Monoclinic Mg2Sb2O7 from first principles

This crystal was derived from Mg2As2O7 (C2/m) by replacing As by Sb.

Structure relaxed by r2SCAN in the program VASP. Also run on that structure: the hybrid HSE06@PBE (GPAW). Relaxed separately: PBEsol (VASP) and the machine-learned potential SevenNet-0.

Computing times, on virtual CPUs of a shared AMD EPYC server
Method | k-points | One run
r2SCAN (VASP) | 5×5×6 | not given
PBEsol (VASP) | 5×5×6 | not given
LAK (VASP) | 5×5×6 | not given
HSE06@PBE (GPAW) | 3×3×3 | 2.7 min on 4 CPUs
SevenNet-0 | n/a | under 1 s on 1 CPU
One run is the wall time to compute the 11-atom cell from scratch, at fixed geometry with those k-points, plus any analysis of its bands, orbitals and charges, which differs between methods.

Monoclinic, C2/m (No. 12), with a = 6.414 Å, b = 9.119 Å, c = 5.198 Å, β = 100.0°
O 8j (0.266, 0.322, 0.305), 2a (0, 0, 0), 4i (0.433, 0, 0.227)
Mg 4h (0, 0.303, 1/2)
Sb 4i (0.740, 0, 0.121)

Mg has 6 O at 2.02 to 2.28 Å; Sb has 5 O at 1.87 to 2.13 Å.

At 0 K, SevenNet-0 finds it unstable, with imaginary vibration in a supercell of 22 atoms (down to 37i cm⁻¹).

Property | r2SCAN | HSE06@PBE | PBEsol | SevenNet-0
Band gap (eV) | 2.91 | 4.07 | 2.12 | n/a
Formation energy (eV/atom) | −2.039 | n/a | −1.890 | −1.852
Volume per atom (Å³) | 13.61 | n/a | 13.76 | 14.27
Bulk modulus (GPa) | n/a | n/a | n/a | 83
Harmonic-mean electron mass (m_e) | 0.365 | n/a | 0.332 | n/a
Harmonic-mean hole mass (m_e) | 4.22 | n/a | 4.09 | n/a

In r2SCAN the gap is indirect; the valence edge is mainly O p; the conduction edge is mainly Sb s, O p and O s.